Relaxed structures: La4Te2SeS

In La4Te2SeS, one Se atom in 4 was replaced by P, Cl or I. All runs used one cell of 32 atoms, in which the atoms and the lattice relaxed.

La4Te2SeS (P2/m), relaxed in r2SCAN+D3(BJ):
{"group": "P2/m", "cell": {"a": 7.568, "b": 4.359, "c": 7.706, "beta": 109.02}, "sites": [["La", "2m", 0.2483, 0, 0.7178], ["La", "2n", 0.2703, 0.5, 0.2863], ["S", "1g", 0.5, 0, 0.5], ["Se", "1f", 0, 0.5, 0.5], ["Te", "1a", 0, 0, 0], ["Te", "1e", 0.5, 0.5, 0]]}

La4Te2SeS (P2/m), relaxed in HISS:
{"group": "P2/m", "cell": {"a": 7.579, "b": 4.36, "c": 7.724, "beta": 108.98}, "sites": [["La", "2m", 0.2478, 0, 0.7155], ["La", "2n", 0.271, 0.5, 0.2883], ["S", "1g", 0.5, 0, 0.5], ["Se", "1f", 0, 0.5, 0.5], ["Te", "1a", 0, 0, 0], ["Te", "1e", 0.5, 0.5, 0]]}

P substituting for Se in La4Te2SeS (P2/m), 1 in 4, relaxed in r2SCAN:
{"group": "C2/m", "cell": {"a": 15.162, "b": 17.503, "c": 8.923, "beta": 124.51}, "sites": [["La", "4i", 0.2358, 0.5, 0.7111], ["La", "4i", 0.2415, 0, 0.7132], ["La", "8j", 0.013, 0.3783, 0.2861], ["La", "8j", 0.0155, 0.1251, 0.2823], ["La", "8j", 0.2419, 0.2501, 0.7134], ["P", "2d", 0, 0.5, 0.5], ["S", "8j", 0.2492, 0.3753, 0.5], ["Se", "2c", 0, 0, 0.5], ["Se", "4h", 0, 0.2499, 0.5], ["Te", "2a", 0, 0, 0], ["Te", "2b", 0, 0.5, 0], ["Te", "4g", 0, 0.2515, 0], ["Te", "8j", 0.2488, 0.1255, 0.998]]}

P substituting for Se in La4Te2SeS (P2/m), 1 in 4, relaxed in PBEsol:
{"group": "C2/m", "cell": {"a": 14.913, "b": 17.215, "c": 8.791, "beta": 124.44}, "sites": [["La", "4i", 0.2369, 0.5, 0.7127], ["La", "4i", 0.242, 0, 0.7149], ["La", "8j", 0.0127, 0.3779, 0.2844], ["La", "8j", 0.0149, 0.1251, 0.2808], ["La", "8j", 0.2423, 0.2501, 0.7148], ["P", "2d", 0, 0.5, 0.5], ["S", "8j", 0.2492, 0.3753, 0.4999], ["Se", "2c", 0, 0, 0.5], ["Se", "4h", 0, 0.25, 0.5], ["Te", "2a", 0, 0, 0], ["Te", "2b", 0, 0.5, 0], ["Te", "4g", 0, 0.2516, 0], ["Te", "8j", 0.249, 0.1254, 0.9984]]}

P substituting for Se in La4Te2SeS (P2/m), 1 in 4, relaxed in r2SCAN+D3(BJ):
{"group": "C2/m", "cell": {"a": 15.079, "b": 17.406, "c": 8.874, "beta": 124.52}, "sites": [["La", "4i", 0.2361, 0.5, 0.7117], ["La", "4i", 0.2416, 0, 0.7139], ["La", "8j", 0.0128, 0.3782, 0.2854], ["La", "8j", 0.0152, 0.1251, 0.2818], ["La", "8j", 0.242, 0.2501, 0.714], ["P", "2d", 0, 0.5, 0.5], ["S", "8j", 0.2492, 0.3753, 0.4999], ["Se", "2c", 0, 0, 0.5], ["Se", "4h", 0, 0.2499, 0.5], ["Te", "2a", 0, 0, 0], ["Te", "2b", 0, 0.5, 0], ["Te", "4g", 0, 0.2516, 0], ["Te", "8j", 0.2488, 0.1255, 0.9981]]}

P substituting for Se in La4Te2SeS (P2/m), 1 in 4, relaxed in HSE06:
{"group": "C2/m", "cell": {"a": 15.07, "b": 17.395, "c": 8.89, "beta": 124.42}, "sites": [["La", "4i", 0.2353, 0.5, 0.7098], ["La", "4i", 0.2408, 0, 0.7116], ["La", "8j", 0.0134, 0.3782, 0.2874], ["La", "8j", 0.0161, 0.125, 0.2844], ["La", "8j", 0.2413, 0.2501, 0.7118], ["P", "2d", 0, 0.5, 0.5], ["S", "8j", 0.249, 0.3754, 0.4999], ["Se", "2c", 0, 0, 0.5], ["Se", "4h", 0, 0.25, 0.5], ["Te", "2a", 0, 0, 0], ["Te", "2b", 0, 0.5, 0], ["Te", "4g", 0, 0.2513, 0], ["Te", "8j", 0.2488, 0.1255, 0.9981]]}

Cl substituting for Se in La4Te2SeS (P2/m), 1 in 4, relaxed in r2SCAN:
{"group": "C2/m", "cell": {"a": 15.218, "b": 17.504, "c": 8.889, "beta": 124.92}, "sites": [["Cl", "2d", 0, 0.5, 0.5], ["La", "4i", 0.2422, 0.5, 0.7114], ["La", "4i", 0.2424, 0, 0.7124], ["La", "8j", 0.0145, 0.1255, 0.2809], ["La", "8j", 0.0173, 0.3754, 0.2849], ["La", "8j", 0.2418, 0.2501, 0.7138], ["S", "8j", 0.2488, 0.1255, 0.499], ["Se", "2c", 0, 0, 0.5], ["Se", "4h", 0, 0.2504, 0.5], ["Te", "2a", 0, 0, 0], ["Te", "2b", 0, 0.5, 0], ["Te", "4g", 0, 0.2519, 0], ["Te", "8j", 0.2485, 0.3758, 0.998]]}

Cl substituting for Se in La4Te2SeS (P2/m), 1 in 4, relaxed in PBEsol:
{"group": "C2/m", "cell": {"a": 14.952, "b": 17.215, "c": 8.754, "beta": 124.79}, "sites": [["Cl", "2d", 0, 0.5, 0.5], ["La", "4i", 0.2414, 0.5, 0.7131], ["La", "4i", 0.2423, 0, 0.7138], ["La", "8j", 0.0139, 0.1256, 0.2796], ["La", "8j", 0.0158, 0.3761, 0.2843], ["La", "8j", 0.2421, 0.25, 0.715], ["S", "8j", 0.2493, 0.1253, 0.499], ["Se", "2c", 0, 0, 0.5], ["Se", "4h", 0, 0.2504, 0.5], ["Te", "2a", 0, 0, 0], ["Te", "2b", 0, 0.5, 0], ["Te", "4g", 0, 0.2525, 0], ["Te", "8j", 0.2489, 0.3755, 0.9985]]}

Cl substituting for Se in La4Te2SeS (P2/m), 1 in 4, relaxed in r2SCAN+D3(BJ):
{"group": "C2/m", "cell": {"a": 15.131, "b": 17.403, "c": 8.841, "beta": 124.92}, "sites": [["Cl", "2d", 0, 0.5, 0.5], ["La", "4i", 0.2419, 0.5, 0.7118], ["La", "4i", 0.2424, 0, 0.7129], ["La", "8j", 0.0141, 0.1256, 0.2803], ["La", "8j", 0.0169, 0.3757, 0.2848], ["La", "8j", 0.2419, 0.2501, 0.7144], ["S", "8j", 0.2488, 0.1255, 0.4989], ["Se", "2c", 0, 0, 0.5], ["Se", "4h", 0, 0.2504, 0.5], ["Te", "2a", 0, 0, 0], ["Te", "2b", 0, 0.5, 0], ["Te", "4g", 0, 0.2521, 0], ["Te", "8j", 0.2486, 0.3758, 0.9981]]}

Cl substituting for Se in La4Te2SeS (P2/m), 1 in 4, relaxed in HSE06:
{"group": "C2/m", "cell": {"a": 15.148, "b": 17.384, "c": 8.858, "beta": 124.95}, "sites": [["Cl", "2d", 0, 0.5, 0.5], ["La", "4i", 0.2421, 0, 0.7113], ["La", "4i", 0.2425, 0.5, 0.7105], ["La", "8j", 0.0153, 0.1256, 0.2824], ["La", "8j", 0.0184, 0.3751, 0.2863], ["La", "8j", 0.2416, 0.2501, 0.7126], ["S", "8j", 0.2487, 0.1255, 0.499], ["Se", "2c", 0, 0, 0.5], ["Se", "4h", 0, 0.2505, 0.5], ["Te", "2a", 0, 0, 0], ["Te", "2b", 0, 0.5, 0], ["Te", "4g", 0, 0.2519, 0], ["Te", "8j", 0.2483, 0.3758, 0.9978]]}

I substituting for Se in La4Te2SeS (P2/m), 1 in 4, relaxed in r2SCAN:
{"group": "C2/m", "cell": {"a": 15.349, "b": 17.621, "c": 8.938, "beta": 125.11}, "sites": [["I", "2d", 0, 0.5, 0.5], ["La", "4i", 0.2424, 0, 0.7146], ["La", "4i", 0.2488, 0, 0.2828], ["La", "8j", 0.0154, 0.1243, 0.2838], ["La", "8j", 0.0182, 0.3692, 0.2735], ["La", "8j", 0.2422, 0.2501, 0.7135], ["S", "8j", 0.2487, 0.1255, 0.501], ["Se", "2c", 0, 0, 0.5], ["Se", "4h", 0, 0.2498, 0.5], ["Te", "2a", 0, 0, 0], ["Te", "2b", 0, 0.5, 0], ["Te", "4g", 0, 0.245, 0], ["Te", "8j", 0.2489, 0.3753, 0.9982]]}

I substituting for Se in La4Te2SeS (P2/m), 1 in 4, relaxed in PBEsol:
{"group": "C2/m", "cell": {"a": 15.092, "b": 17.331, "c": 8.803, "beta": 125.03}, "sites": [["I", "2d", 0, 0.5, 0.5], ["La", "4i", 0.2426, 0, 0.7156], ["La", "4i", 0.2492, 0, 0.2815], ["La", "8j", 0.0144, 0.1243, 0.2825], ["La", "8j", 0.0171, 0.3695, 0.2726], ["La", "8j", 0.2423, 0.2501, 0.7151], ["S", "8j", 0.2487, 0.1256, 0.5007], ["Se", "2c", 0, 0, 0.5], ["Se", "4h", 0, 0.2498, 0.5], ["Te", "2a", 0, 0, 0], ["Te", "2b", 0, 0.5, 0], ["Te", "4g", 0, 0.2449, 0], ["Te", "8j", 0.2489, 0.3754, 0.9983]]}

I substituting for Se in La4Te2SeS (P2/m), 1 in 4, relaxed in r2SCAN+D3(BJ):
{"group": "C2/m", "cell": {"a": 15.261, "b": 17.522, "c": 8.889, "beta": 125.1}, "sites": [["I", "2d", 0, 0.5, 0.5], ["La", "4i", 0.2425, 0, 0.715], ["La", "4i", 0.2489, 0, 0.2823], ["La", "8j", 0.015, 0.1243, 0.2833], ["La", "8j", 0.0178, 0.3693, 0.273], ["La", "8j", 0.2423, 0.2501, 0.7141], ["S", "8j", 0.2487, 0.1255, 0.5009], ["Se", "2c", 0, 0, 0.5], ["Se", "4h", 0, 0.2498, 0.5], ["Te", "2a", 0, 0, 0], ["Te", "2b", 0, 0.5, 0], ["Te", "4g", 0, 0.2449, 0], ["Te", "8j", 0.2489, 0.3754, 0.9982]]}

I substituting for Se in La4Te2SeS (P2/m), 1 in 4, relaxed in HSE06:
{"group": "C2/m", "cell": {"a": 15.276, "b": 17.49, "c": 8.91, "beta": 125.13}, "sites": [["I", "2d", 0, 0.5, 0.5], ["La", "4i", 0.2422, 0, 0.7135], ["La", "4i", 0.2492, 0, 0.2849], ["La", "8j", 0.0161, 0.1245, 0.2853], ["La", "8j", 0.0197, 0.3693, 0.2755], ["La", "8j", 0.242, 0.2501, 0.7124], ["S", "8j", 0.2483, 0.1256, 0.5009], ["Se", "2c", 0, 0, 0.5], ["Se", "4h", 0, 0.25, 0.5], ["Te", "2a", 0, 0, 0], ["Te", "2b", 0, 0.5, 0], ["Te", "4g", 0, 0.245, 0], ["Te", "8j", 0.2486, 0.3754, 0.9977]]}

I substituting for Se in La4Te2SeS (P2/m), 1 in 4, relaxed in HISS:
{"group": "C2/m", "cell": {"a": 15.292, "b": 17.52, "c": 8.914, "beta": 125.13}, "sites": [["I", "2d", 0, 0.5, 0.5], ["La", "4i", 0.2422, 0, 0.7137], ["La", "4i", 0.2491, 0, 0.2848], ["La", "8j", 0.016, 0.1245, 0.2852], ["La", "8j", 0.0196, 0.3692, 0.2753], ["La", "8j", 0.242, 0.2501, 0.7124], ["S", "8j", 0.2483, 0.1256, 0.501], ["Se", "2c", 0, 0, 0.5], ["Se", "4h", 0, 0.25, 0.5], ["Te", "2a", 0, 0, 0], ["Te", "2b", 0, 0.5, 0], ["Te", "4g", 0, 0.245, 0], ["Te", "8j", 0.2487, 0.3754, 0.9978]]}
